Relaxed structures from a DFT study of interstitial B in HfO2 (Pca21)

They can include metastable forms and reference structures, such as a clean host or a free molecule. Learned potentials proposed many of the starting structures, and made any amorphous part.

A periodic cell (BHf32O64, charge +2, atomic moments summing to 0.8 μB), relaxed in r2SCAN:
97
Lattice="10.4923 0 0 5.2462 -10.0601 0 5.2462 0 -10.1175" pbc="T T T"
Hf 15.966 -8.929 -10.074
Hf 18.483 -6.139 -10.088
Hf 10.601 -3.8 -10.095
Hf 15.938 -3.813 -10.092
Hf 8.052 -1.155 -10.102
Hf 13.279 -1.194 -10.104
Hf 10.626 -9.01 -10.001
Hf 13.782 -6.223 -9.894
O 11.659 -5.711 -9.2
O 17.149 -5.17 -8.854
O 14.525 -9.856 -8.835
O 19.735 -9.888 -8.826
O 9.245 -4.82 -8.842
O 6.645 -0.213 -8.848
O 11.888 -0.238 -8.827
O 14.44 -4.636 -8.744
O 16.459 -7.921 -8.28
O 8.555 -7.203 -8.3
O 11.233 -2.982 -8.284
O 5.969 -2.829 -8.273
O 8.617 -2.17 -8.314
O 11.119 -8.036 -8.151
O 13.798 -2.079 -8.247
O 13.797 -7.191 -8.084
Hf 18.175 -8.895 -7.554
Hf 10.271 -6.263 -7.564
Hf 15.587 -6.193 -7.564
Hf 7.715 -3.837 -7.559
Hf 10.322 -1.182 -7.562
Hf 12.931 -8.918 -7.519
Hf 5.081 -1.165 -7.535
Hf 13.026 -3.719 -7.431
O 11.742 -5.199 -6.457
O 14.357 -9.886 -6.299
O 9.102 -9.849 -6.291
O 6.496 -5.195 -6.324
O 9.1 -4.847 -6.316
O 14.365 -4.839 -6.285
O 6.486 -0.216 -6.288
O 11.72 -0.205 -6.291
O 7.168 -7.89 -5.757
O 4.518 -2.174 -5.771
O 9.789 -2.186 -5.773
O 12.422 -7.918 -5.719
O 9.797 -7.176 -5.72
O 15.067 -7.168 -5.659
O 7.178 -2.843 -5.744
O 12.422 -2.844 -5.687
Hf 8.032 -6.192 -5.051
Hf 13.272 -6.204 -5.099
Hf 10.646 -3.875 -5.071
Hf 5.444 -3.833 -5.06
Hf 10.674 -8.882 -5.041
Hf 15.919 -8.883 -5.024
Hf 8.054 -1.167 -5.019
Hf 13.296 -1.123 -5.013
O 14.533 -9.873 -3.761
O 9.267 -9.833 -3.766
O 6.629 -5.2 -3.8
O 11.877 -5.221 -3.846
O 9.26 -4.811 -3.787
O 14.468 -4.775 -3.834
O 6.644 -0.202 -3.771
O 11.922 -0.156 -3.751
O 5.954 -7.873 -3.198
O 11.209 -7.895 -3.236
O 8.557 -7.166 -3.24
O 13.797 -7.181 -3.211
O 5.957 -2.869 -3.201
O 11.177 -2.846 -3.238
O 8.575 -2.162 -3.182
O 3.333 -2.14 -3.212
Hf 5.002 -6.146 -2.723
Hf 10.335 -6.195 -2.565
Hf 7.725 -8.855 -2.528
Hf 12.936 -8.889 -2.516
Hf 7.72 -3.845 -2.508
Hf 12.916 -3.838 -2.548
Hf 5.072 -1.162 -2.524
Hf 10.339 -1.155 -2.495
O 6.33 -5.336 -1.315
O 11.703 -5.212 -1.271
O 3.806 -4.856 -1.292
O 9.063 -9.861 -1.244
O 14.347 -9.824 -1.223
O 9.146 -4.833 -1.227
O 6.481 -0.209 -1.243
O 1.234 -0.085 -1.229
O 9.829 -7.341 -0.848
O 12.501 -7.887 -0.682
O 7.166 -2.944 -0.673
O 1.908 -2.823 -0.729
O 4.55 -2.146 -0.698
O 9.796 -2.121 -0.671
O 7.06 -7.598 -0.554
O 4.791 -7.046 -0.543
B 6.122 -6.448 -0.34

A periodic cell (BHf64O128, charge +3), relaxed in r2SCAN:
193
Lattice="0 10.0601 10.1175 0 10.0601 -10.1175 -10.4923 10.0601 0" pbc="T T T"
O -1.2 10.228 -8.847
O -3.834 14.899 -8.836
O -6.461 15.309 -8.78
O -9.085 19.891 -8.85
O -1.909 12.911 -8.292
O -7.162 17.993 -8.308
Hf -0.16 8.861 -7.587
Hf -2.775 11.224 -7.576
Hf -5.35 13.886 -7.494
Hf -7.933 16.406 -7.398
O -1.383 10.228 -6.327
O -4.013 14.911 -6.294
O -6.622 15.26 -6.271
O -9.269 19.91 -6.318
O -0.696 7.86 -5.792
O -3.323 12.229 -5.783
O -3.336 17.271 -5.771
O -5.994 17.916 -5.822
O -8.569 22.276 -5.765
O -5.917 12.911 -5.73
O -0.698 12.937 -5.735
O -8.568 17.279 -5.715
Hf -2.478 13.93 -5.088
Hf -10.341 16.226 -5.075
Hf -10.32 21.29 -5.064
Hf -2.437 8.877 -5.047
Hf -5.059 11.206 -5.036
Hf -7.679 13.892 -5.035
Hf -5.069 16.278 -5.027
Hf -7.679 18.996 -5.042
O -9.09 14.9 -3.858
O -1.254 15.328 -3.872
O -1.217 5.223 -3.798
O -3.826 9.86 -3.79
O -6.45 10.229 -3.788
O -1.199 10.249 -3.783
O -3.839 14.904 -3.781
O -6.459 15.287 -3.772
O -9.073 19.949 -3.788
O -3.848 19.944 -3.786
O -6.48 20.343 -3.791
O -9.101 24.973 -3.816
O -9.797 17.264 -3.262
O -1.909 7.899 -3.227
O -4.533 12.22 -3.229
O -7.161 12.916 -3.236
O -1.929 12.925 -3.241
O -4.546 17.285 -3.244
O -7.16 17.97 -3.246
O -1.921 17.962 -3.231
O -9.782 22.307 -3.239
O -7.17 22.999 -3.214
Hf -0.241 13.964 -2.749
Hf -8.036 21.296 -2.569
Hf -0.174 3.846 -2.523
Hf -2.788 6.2 -2.529
Hf -5.407 8.888 -2.517
Hf -0.163 8.877 -2.518
Hf -8.042 11.23 -2.519
Hf -2.802 11.224 -2.526
Hf -5.419 13.918 -2.519
Hf -8.048 16.266 -2.546
Hf -2.814 16.284 -2.52
Hf -5.426 18.963 -2.523
O -1.409 5.226 -1.267
O -4.024 9.882 -1.261
O -6.657 10.242 -1.268
O -9.279 14.91 -1.295
O -4.056 14.918 -1.25
O -1.424 15.238 -1.314
O -6.67 15.29 -1.258
O -4.03 19.915 -1.257
O -9.257 20.025 -1.256
O -6.678 20.361 -1.253
O -9.389 24.795 -1.315
O -1.394 10.295 -1.227
O -0.7 2.855 -0.715
O -3.325 7.204 -0.718
O -5.959 7.886 -0.711
O -0.693 7.922 -0.704
O -8.571 12.217 -0.712
O -3.253 12.254 -0.713
O -5.936 12.921 -0.712
O -8.586 17.289 -0.744
O -3.32 17.254 -0.704
O -5.941 17.972 -0.721
O -0.707 17.95 -0.724
O -3.318 22.275 -0.699
O -5.904 22.931 -0.726
O -8.585 27.223 -0.701
O -0.496 13.039 -0.566
O -8.727 22.559 -0.573
B -9.69 23.697 -0.356
Hf -2.439 3.853 0.01
Hf -5.029 6.241 0.013
Hf -7.699 8.882 -0.016
Hf -2.457 8.88 0.012
Hf -10.319 11.226 0.007
Hf -5.066 11.248 0.008
Hf -7.696 13.913 -0.001
Hf -2.511 13.979 0.022
Hf -10.319 16.259 -0.006
Hf -5.093 16.277 0.012
Hf -7.672 18.933 0.003
Hf -2.451 18.95 0.006
Hf -5.029 21.237 0.031
Hf -10.384 26.388 0.018
Hf -10.359 21.13 0.108
Hf -7.344 23.981 0.122
O -9.371 24.437 0.897
O -6.46 10.258 1.242
O -9.079 14.898 1.242
O -1.203 5.209 1.25
O -3.834 9.875 1.269
O -1.236 10.191 1.298
O -3.852 14.903 1.271
O -6.457 15.275 1.268
O -1.256 15.29 1.265
O -9.086 19.892 1.256
O -3.819 19.92 1.274
O -6.453 20.303 1.277
O -4.538 7.217 1.807
O -1.917 7.869 1.809
O -9.787 12.21 1.822
O -4.546 12.23 1.816
O -7.169 12.918 1.819
O -1.934 12.896 1.787
O -9.79 17.242 1.823
O -4.528 17.267 1.819
O -7.154 17.938 1.801
O -1.869 17.921 1.793
O -4.524 22.282 1.825
O -9.727 27.184 1.815
O -9.854 22.144 1.945
O -7.106 22.965 1.875
Hf -0.166 3.854 2.522
Hf -2.788 6.206 2.535
Hf -5.405 8.916 2.522
Hf -8.043 11.227 2.525
Hf -5.43 13.914 2.543
Hf -8.034 16.25 2.521
Hf -2.799 16.266 2.545
Hf -0.177 8.84 2.574
Hf -2.81 11.227 2.551
Hf -0.235 13.848 2.56
Hf -5.416 18.938 2.551
Hf -8.051 21.264 2.57
O -9.252 24.988 3.633
O -1.406 5.213 3.762
O -4.041 9.873 3.803
O -1.417 10.243 3.805
O -6.641 10.26 3.79
O -9.272 14.894 3.778
O -4.041 14.905 3.796
O -1.419 15.247 3.797
O -6.663 15.278 3.796
O -9.263 19.907 3.801
O -4.019 19.922 3.801
O -6.65 20.305 3.809
O -3.333 12.235 4.337
O -8.571 17.263 4.336
O -5.953 17.946 4.347
O -0.716 7.89 4.355
O -5.955 12.929 4.36
O -0.71 12.914 4.376
O -3.319 17.259 4.354
O -8.56 22.284 4.358
Hf -10.3 16.278 5.023
Hf -2.466 8.895 5.079
Hf -5.065 11.252 5.064
Hf -7.695 13.912 5.053
Hf -2.466 13.913 5.079
Hf -5.074 16.268 5.061
Hf -7.694 18.946 5.066
Hf -10.316 21.281 5.065
O -1.212 10.257 6.324
O -3.843 14.902 6.328
O -6.466 15.285 6.324
O -9.081 19.922 6.326
O -4.537 12.243 6.869
O -1.928 12.926 6.886
O -9.784 17.242 6.886
O -4.539 17.26 6.879
O -7.166 17.933 6.884
O -9.788 22.285 6.875
Hf -0.171 8.898 7.57
Hf -2.791 11.241 7.605
Hf -5.388 13.94 7.558
Hf -8.023 16.285 7.575
O -1.406 10.24 8.853
O -4.026 14.896 8.862
O -6.617 15.291 8.867
O -9.276 19.901 8.858

A periodic cell (BHf64O128, charge +1), relaxed in r2SCAN:
193
Lattice="0 10.0601 10.1175 0 10.0601 -10.1175 -10.4923 10.0601 0" pbc="T T T"
O -3.834 14.904 -8.852
O -6.458 15.292 -8.856
O -9.104 20.003 -8.854
O -1.191 10.287 -8.846
O -1.881 12.908 -8.295
O -7.182 17.987 -8.282
Hf -0.198 8.88 -7.588
Hf -2.801 11.226 -7.579
Hf -5.428 13.919 -7.584
Hf -8.046 16.268 -7.586
O -1.413 10.247 -6.314
O -4.054 14.907 -6.32
O -6.674 15.274 -6.345
O -9.273 19.905 -6.332
O -0.708 7.891 -5.783
O -3.33 12.232 -5.779
O -5.955 12.92 -5.768
O -8.571 17.254 -5.755
O -3.338 17.275 -5.789
O -5.959 17.943 -5.779
O -0.71 12.92 -5.744
O -8.565 22.124 -5.511
Hf -5.077 11.231 -5.062
Hf -7.709 13.918 -5.07
Hf -10.33 16.261 -5.059
Hf -5.078 16.274 -5.065
Hf -2.462 8.883 -5.045
Hf -2.474 13.902 -5.023
Hf -7.691 18.921 -5.004
Hf -10.351 21.285 -4.992
O -1.206 5.208 -3.794
O -3.848 9.87 -3.788
O -1.243 10.237 -3.769
O -6.463 10.256 -3.795
O -9.082 14.902 -3.805
O -3.836 14.917 -3.794
O -6.461 15.277 -3.846
O -1.214 15.271 -3.79
O -9.109 19.893 -3.778
O -3.817 19.931 -3.782
O -6.449 20.297 -3.767
O -9.076 24.929 -3.801
O -1.92 7.874 -3.25
O -4.537 12.244 -3.268
O -1.914 17.941 -3.254
O -7.177 12.949 -3.225
O -1.941 12.919 -3.226
O -9.795 17.267 -3.249
O -4.542 17.267 -3.248
O -7.154 17.953 -3.234
O -9.85 22.244 -3.155
O -7.178 22.981 -3.204
Hf -8.056 11.209 -2.592
Hf -5.382 13.953 -2.589
Hf -8.053 16.291 -2.561
Hf -0.182 3.836 -2.545
Hf -2.803 6.199 -2.52
Hf -5.437 8.885 -2.517
Hf -0.181 8.891 -2.525
Hf -2.817 11.229 -2.507
Hf -0.173 13.917 -2.511
Hf -2.792 16.27 -2.514
Hf -5.401 18.948 -2.494
Hf -8.053 21.297 -2.525
O -6.561 15.408 -1.358
O -1.422 5.211 -1.267
O -4.061 9.876 -1.257
O -1.43 10.237 -1.257
O -6.688 10.255 -1.252
O -9.314 14.95 -1.295
O -4.02 14.882 -1.265
O -1.408 15.284 -1.262
O -9.292 19.919 -1.254
O -4.019 19.937 -1.256
O -6.663 20.317 -1.257
O -9.279 24.959 -1.266
O -8.672 12.217 -0.892
O -5.961 12.906 -0.791
O -0.701 2.855 -0.709
O -3.333 7.206 -0.709
O -5.962 7.903 -0.693
O -0.722 7.879 -0.719
O -3.353 12.223 -0.685
O -0.719 12.921 -0.694
O -8.574 17.256 -0.714
O -3.335 17.263 -0.716
O -0.712 17.947 -0.722
O -5.935 17.978 -0.681
O -8.572 22.282 -0.695
O -3.311 22.285 -0.694
O -5.942 22.987 -0.699
O -8.573 27.321 -0.714
Hf -7.698 13.879 -0.388
Hf -10.329 11.194 -0.061
Hf -2.453 3.858 0.001
Hf -5.08 6.198 -0.008
Hf -7.714 8.883 0.01
Hf -2.475 8.901 0.015
Hf -5.103 11.24 0.005
Hf -2.457 13.921 0.006
Hf -5.09 16.243 0.009
Hf -10.346 16.305 -0.024
Hf -2.455 18.941 0.001
Hf -7.69 18.951 0.003
Hf -10.325 21.292 0.006
Hf -5.075 21.302 0.012
Hf -7.695 23.971 0.007
Hf -10.315 26.322 -0.001
O -6.475 15.166 1.219
O -1.216 5.243 1.262
O -3.858 9.898 1.269
O -1.214 10.239 1.265
O -6.494 10.304 1.319
O -3.832 14.914 1.271
O -1.21 15.284 1.266
O -9.084 19.912 1.268
O -3.826 19.928 1.269
O -6.454 20.303 1.269
O -9.079 24.969 1.262
O -9.027 14.718 1.356
B -8.375 13.335 1.634
O -4.551 7.213 1.81
O -1.921 7.889 1.807
O -4.674 12.258 1.84
O -1.958 12.922 1.826
O -9.78 17.195 1.794
O -4.554 17.252 1.829
O -7.162 17.928 1.818
O -1.926 17.963 1.807
O -9.8 22.287 1.816
O -4.532 22.295 1.82
O -7.166 22.98 1.817
O -9.785 27.343 1.804
O -9.586 12.42 1.88
Hf -2.825 6.222 2.53
Hf -5.413 8.888 2.546
Hf -0.169 8.866 2.525
Hf -2.813 11.241 2.547
Hf -0.181 13.915 2.529
Hf -2.797 16.27 2.533
Hf -5.414 18.945 2.537
Hf -8.048 21.29 2.527
Hf -0.293 3.939 2.612
Hf -5.407 13.977 2.602
Hf -8.011 16.262 2.553
Hf -8.023 11.092 2.686
O -7.475 13.206 2.753
O -1.454 5.222 3.812
O -4.035 9.874 3.803
O -1.42 10.238 3.771
O -9.308 14.914 3.819
O -4.02 14.914 3.797
O -1.417 15.284 3.795
O -6.602 15.384 3.814
O -9.289 19.925 3.779
O -4.034 19.937 3.792
O -6.665 20.314 3.789
O -9.295 24.968 3.782
O -6.622 10.236 3.856
O -0.704 7.879 4.334
O -3.307 12.222 4.35
O -0.71 12.921 4.331
O -8.572 17.267 4.329
O -3.329 17.267 4.345
O -8.575 22.283 4.334
O -5.934 17.985 4.366
O -5.83 12.99 4.525
Hf -7.678 13.864 5.006
Hf -10.333 21.289 5.033
Hf -2.449 8.889 5.057
Hf -5.046 11.238 5.119
Hf -2.447 13.922 5.064
Hf -10.313 16.263 5.091
Hf -5.079 16.281 5.083
Hf -7.692 18.942 5.052
O -1.209 10.242 6.313
O -3.832 14.906 6.322
O -6.471 15.275 6.323
O -9.096 19.909 6.299
O -9.801 22.287 6.809
O -4.525 12.213 6.927
O -1.918 12.918 6.873
O -9.781 17.245 6.874
O -4.551 17.263 6.899
O -7.172 17.945 6.872
Hf -0.175 8.867 7.572
Hf -2.786 11.236 7.603
Hf -5.435 13.912 7.581
Hf -8.033 16.234 7.578
O -9.29 19.9 8.836
O -1.388 10.253 8.855
O -4.04 14.895 8.853
O -6.655 15.281 8.852

A periodic cell (BHf64O128, charge -1), relaxed in r2SCAN:
193
Lattice="0 10.0601 10.1175 0 10.0601 -10.1175 -10.4923 10.0601 0" pbc="T T T"
O -1.262 10.263 -8.856
O -3.835 14.911 -8.87
O -6.455 15.272 -8.861
O -9.282 19.656 -8.779
O -1.92 12.925 -8.281
O -7.183 17.908 -8.281
Hf -2.802 11.224 -7.588
Hf -5.42 13.92 -7.599
Hf -8.069 16.255 -7.577
Hf -0.226 8.849 -7.546
O -1.427 10.237 -6.318
O -4.037 14.899 -6.335
O -6.658 15.28 -6.331
O -9.274 19.942 -6.327
O -3.337 12.23 -5.767
O -5.95 12.915 -5.799
O -0.709 12.911 -5.783
O -8.579 17.259 -5.759
O -3.349 17.27 -5.807
O -8.581 22.299 -5.754
O -0.719 7.877 -5.713
O -5.964 17.952 -5.746
Hf -7.697 13.922 -5.071
Hf -2.446 13.907 -5.056
Hf -5.08 16.26 -5.056
Hf -7.716 18.978 -5.071
Hf -10.293 21.29 -5.068
Hf -2.456 8.893 -5.032
Hf -5.077 11.251 -5.04
Hf -10.307 16.254 -5.034
O -1.196 5.203 -3.773
O -3.839 9.875 -3.782
O -1.213 10.25 -3.786
O -9.065 14.894 -3.788
O -3.831 14.916 -3.809
O -6.464 15.292 -3.803
O -1.208 15.273 -3.801
O -9.085 19.932 -3.791
O -3.843 19.93 -3.793
O -6.467 20.316 -3.789
O -9.076 24.966 -3.798
O -6.463 10.241 -3.723
O -4.541 12.258 -3.253
O -7.137 12.902 -3.308
O -4.55 17.263 -3.251
O -1.937 17.941 -3.278
O -1.944 7.884 -3.225
O -1.93 12.923 -3.237
O -9.802 17.261 -3.232
O -7.183 17.958 -3.23
O -9.798 22.291 -3.237
O -7.187 22.992 -3.221
Hf -8.108 11.233 -2.725
Hf -0.16 3.837 -2.487
Hf -2.785 6.184 -2.506
Hf -5.394 8.825 -2.531
Hf -0.191 8.881 -2.521
Hf -2.826 11.25 -2.503
Hf -0.171 13.918 -2.527
Hf -5.415 13.955 -2.532
Hf -8.048 16.254 -2.499
Hf -2.793 16.265 -2.525
Hf -5.441 18.94 -2.526
Hf -8.059 21.299 -2.52
O -4.16 9.937 -1.26
O -1.463 10.236 -1.259
O -9.319 14.942 -1.274
O -4.002 14.936 -1.288
O -6.649 15.311 -1.258
O -1.403 15.286 -1.271
O -9.315 19.943 -1.268
O -4.06 19.939 -1.263
O -6.68 20.312 -1.257
O -9.287 24.964 -1.265
O -1.442 5.194 -1.25
O -6.868 10.628 -1.056
O -8.611 12.339 -0.973
O -0.697 2.816 -0.704
O -3.378 7.244 -0.745
O -0.73 7.875 -0.714
O -6.008 7.97 -0.745
O -3.318 12.237 -0.686
O -0.708 12.921 -0.718
O -5.793 13.094 -0.699
O -8.584 17.282 -0.705
O -3.34 17.279 -0.727
O -0.727 17.939 -0.726
O -5.952 17.961 -0.701
O -8.582 22.293 -0.706
O -3.338 22.286 -0.713
O -5.957 22.984 -0.716
O -8.609 27.337 -0.698
B -7.771 11.48 -0.085
Hf -2.441 3.823 0.017
Hf -5.109 6.235 -0.009
Hf -2.477 8.9 0.017
Hf -10.24 11.147 0.044
Hf -2.451 13.934 -0.003
Hf -10.314 16.256 0.002
Hf -5.076 16.264 -0.009
Hf -7.703 18.949 0.011
Hf -2.464 18.96 -0.001
Hf -10.331 21.298 0.007
Hf -5.088 21.295 0.003
Hf -7.701 23.979 0.003
Hf -10.322 26.334 0.016
Hf -7.784 8.956 0.08
Hf -5.116 11.328 0.077
Hf -7.588 13.834 0.149
O -9.078 19.937 1.248
O -1.202 5.21 1.269
O -3.808 9.908 1.273
O -6.39 10.116 1.323
O -1.2 10.242 1.261
O -9.081 14.892 1.265
O -3.833 14.908 1.269
O -6.436 15.309 1.289
O -1.228 15.267 1.26
O -3.857 19.925 1.268
O -6.459 20.313 1.28
O -9.084 24.932 1.261
O -4.541 7.2 1.786
O -1.93 7.877 1.797
O -9.769 12.218 1.783
O -1.931 12.917 1.804
O -9.78 17.256 1.81
O -4.549 17.262 1.822
O -1.942 17.94 1.805
O -7.173 17.958 1.834
O -9.797 22.286 1.824
O -4.535 22.299 1.801
O -7.167 22.975 1.808
O -4.593 12.247 1.882
O -9.859 27.215 1.891
O -7.199 13.119 2.154
Hf -8.003 11.24 2.383
Hf -0.162 3.85 2.531
Hf -2.795 6.185 2.521
Hf -0.176 8.87 2.512
Hf -2.798 11.244 2.54
Hf -0.18 13.925 2.526
Hf -8.04 16.245 2.526
Hf -2.796 16.266 2.539
Hf -5.417 18.946 2.541
Hf -8.042 21.291 2.53
Hf -5.399 8.845 2.582
Hf -5.395 13.968 2.613
O -9.294 19.924 3.746
O -1.415 5.212 3.788
O -4.029 9.872 3.803
O -1.423 10.239 3.774
O -6.65 10.28 3.791
O -9.285 14.911 3.791
O -4.006 14.922 3.824
O -6.634 15.34 3.831
O -1.409 15.281 3.802
O -4.05 19.946 3.802
O -6.67 20.312 3.822
O -9.285 24.935 3.806
O -0.715 7.884 4.329
O -0.724 12.91 4.313
O -8.582 17.261 4.332
O -3.336 17.279 4.344
O -8.573 22.272 4.346
O -3.322 12.233 4.356
O -5.938 17.964 4.365
O -5.889 12.986 4.465
Hf -7.696 13.9 5.05
Hf -7.698 18.913 5.039
Hf -10.355 21.275 4.995
Hf -2.467 8.886 5.051
Hf -5.083 11.237 5.073
Hf -2.437 13.914 5.082
Hf -10.325 16.259 5.058
Hf -5.079 16.262 5.071
O -9.118 19.904 6.233
O -1.223 10.251 6.297
O -3.826 14.912 6.334
O -6.452 15.297 6.35
O -9.81 22.298 6.777
O -4.549 12.229 6.895
O -1.924 12.915 6.882
O -9.8 17.258 6.863
O -4.54 17.266 6.868
O -7.179 17.952 6.865
Hf -0.209 8.876 7.574
Hf -2.803 11.229 7.595
Hf -5.429 13.92 7.591
Hf -8.06 16.272 7.608
O -1.437 10.212 8.828
O -9.298 19.914 8.751
O -4.064 14.925 8.855
O -6.671 15.302 8.864

A periodic cell (BHf64O128, atomic moments summing to 0.7 μB), relaxed in r2SCAN:
193
Lattice="0 10.0601 10.1175 0 10.0601 -10.1175 -10.4923 10.0601 0" pbc="T T T"
O -1.253 10.256 -8.857
O -3.835 14.914 -8.876
O -6.454 15.275 -8.863
O -9.242 19.7 -8.786
O -1.924 12.92 -8.296
O -7.18 17.909 -8.294
Hf -0.212 8.848 -7.553
Hf -2.807 11.229 -7.584
Hf -5.422 13.919 -7.6
Hf -8.066 16.248 -7.578
O -1.427 10.236 -6.325
O -4.042 14.9 -6.336
O -6.66 15.277 -6.329
O -9.28 19.939 -6.329
O -3.343 12.228 -5.769
O -5.955 12.913 -5.802
O -0.721 12.91 -5.788
O -8.581 17.259 -5.768
O -3.351 17.271 -5.806
O -5.966 17.947 -5.755
O -8.591 22.31 -5.803
O -0.718 7.876 -5.73
Hf -7.698 13.92 -5.071
Hf -2.454 13.908 -5.058
Hf -5.082 16.258 -5.054
Hf -7.713 18.976 -5.076
Hf -10.299 21.293 -5.074
Hf -2.456 8.889 -5.043
Hf -5.08 11.248 -5.044
Hf -10.311 16.255 -5.045
O -1.198 5.206 -3.781
O -3.839 9.869 -3.788
O -1.214 10.252 -3.794
O -9.071 14.895 -3.786
O -3.837 14.908 -3.807
O -6.463 15.283 -3.796
O -1.214 15.271 -3.802
O -9.086 19.934 -3.797
O -3.845 19.929 -3.796
O -6.466 20.316 -3.796
O -9.079 24.965 -3.801
O -6.462 10.238 -3.724
O -7.137 12.903 -3.306
O -4.548 17.263 -3.252
O -1.933 17.94 -3.269
O -9.791 22.297 -3.256
O -1.938 7.883 -3.237
O -4.545 12.251 -3.249
O -1.93 12.92 -3.242
O -9.801 17.26 -3.237
O -7.179 17.958 -3.239
O -7.179 22.986 -3.238
Hf -8.109 11.23 -2.747
Hf -5.385 8.813 -2.551
Hf -0.166 3.843 -2.505
Hf -2.782 6.183 -2.519
Hf -0.191 8.887 -2.529
Hf -2.818 11.243 -2.517
Hf -5.417 13.937 -2.526
Hf -0.171 13.914 -2.53
Hf -8.05 16.272 -2.519
Hf -2.799 16.261 -2.532
Hf -5.437 18.946 -2.532
Hf -8.055 21.298 -2.526
O -1.427 5.197 -1.257
O -4.159 9.931 -1.268
O -1.462 10.234 -1.263
O -9.295 14.921 -1.257
O -4.019 14.924 -1.283
O -6.658 15.308 -1.258
O -1.411 15.286 -1.273
O -9.313 19.942 -1.273
O -4.058 19.938 -1.266
O -6.678 20.313 -1.263
O -9.287 24.967 -1.269
O -6.89 10.629 -1.049
O -8.575 12.35 -0.979
O -3.376 7.243 -0.759
O -6.001 7.971 -0.753
O -0.691 2.817 -0.716
O -0.725 7.876 -0.721
O -3.32 12.24 -0.699
O -0.708 12.919 -0.725
O -5.856 13.046 -0.672
O -8.582 17.277 -0.711
O -3.335 17.272 -0.731
O -0.72 17.947 -0.721
O -5.953 17.961 -0.708
O -8.583 22.296 -0.717
O -3.336 22.292 -0.719
O -5.957 22.985 -0.722
O -8.6 27.335 -0.702
B -7.79 11.465 -0.147
Hf -2.447 3.833 0.012
Hf -5.099 6.229 -0.013
Hf -2.466 8.888 0.013
Hf -10.316 11.164 0.04
Hf -2.448 13.935 -0.003
Hf -10.32 16.265 0.004
Hf -5.065 16.279 -0.007
Hf -7.702 18.951 0.006
Hf -2.471 18.953 -0.001
Hf -10.327 21.299 0.006
Hf -5.086 21.297 -0.001
Hf -7.7 23.979 -0.002
Hf -10.329 26.328 0.009
Hf -7.762 8.899 0.084
Hf -5.057 11.301 0.074
Hf -7.628 13.958 0.095
O -9.074 19.94 1.246
O -1.2 5.206 1.266
O -3.787 9.91 1.268
O -6.365 10.126 1.314
O -1.192 10.24 1.261
O -9.077 14.908 1.273
O -3.836 14.91 1.262
O -6.452 15.328 1.274
O -1.224 15.27 1.256
O -3.851 19.931 1.267
O -6.456 20.317 1.275
O -9.085 24.936 1.258
O -4.537 7.205 1.775
O -1.923 7.873 1.791
O -9.793 12.221 1.772
O -1.921 12.917 1.796
O -9.785 17.263 1.806
O -4.546 17.267 1.813
O -1.938 17.94 1.802
O -7.175 17.966 1.833
O -9.791 22.287 1.821
O -4.538 22.301 1.799
O -7.168 22.978 1.806
O -4.556 12.245 1.863
O -9.843 27.233 1.869
O -7.171 13.065 2.015
Hf -8.026 11.224 2.38
Hf -0.17 3.847 2.538
Hf -2.797 6.188 2.523
Hf -0.173 8.874 2.515
Hf -2.782 11.247 2.544
Hf -0.178 13.921 2.522
Hf -8.045 16.269 2.538
Hf -2.797 16.264 2.538
Hf -5.417 18.949 2.535
Hf -8.04 21.291 2.528
Hf -5.39 8.849 2.583
Hf -5.407 13.952 2.578
O -9.29 19.924 3.748
O -1.422 5.212 3.789
O -4.029 9.875 3.799
O -1.421 10.235 3.78
O -6.659 10.27 3.782
O -9.295 14.916 3.79
O -4.018 14.913 3.809
O -6.65 15.313 3.812
O -1.41 15.278 3.797
O -4.053 19.945 3.799
O -6.667 20.31 3.82
O -9.285 24.937 3.801
O -0.717 7.88 4.328
O -0.724 12.906 4.308
O -8.586 17.262 4.336
O -3.338 17.273 4.337
O -3.322 12.23 4.355
O -5.912 12.966 4.414
O -5.947 17.951 4.353
O -8.572 22.269 4.352
Hf -7.705 13.895 5.048
Hf -7.695 18.915 5.04
Hf -10.358 21.272 4.996
Hf -2.466 8.882 5.056
Hf -5.088 11.238 5.062
Hf -2.442 13.912 5.072
Hf -10.333 16.259 5.063
Hf -5.08 16.25 5.055
O -9.123 19.895 6.238
O -1.224 10.25 6.306
O -3.828 14.908 6.324
O -6.454 15.292 6.336
O -9.809 22.298 6.78
O -4.548 12.232 6.882
O -1.919 12.917 6.878
O -9.799 17.258 6.87
O -4.537 17.257 6.852
O -7.175 17.951 6.867
Hf -0.203 8.876 7.579
Hf -2.807 11.232 7.589
Hf -5.427 13.918 7.587
Hf -8.059 16.263 7.595
O -1.44 10.223 8.839
O -4.056 14.923 8.848
O -9.307 19.951 8.774
O -6.668 15.303 8.857
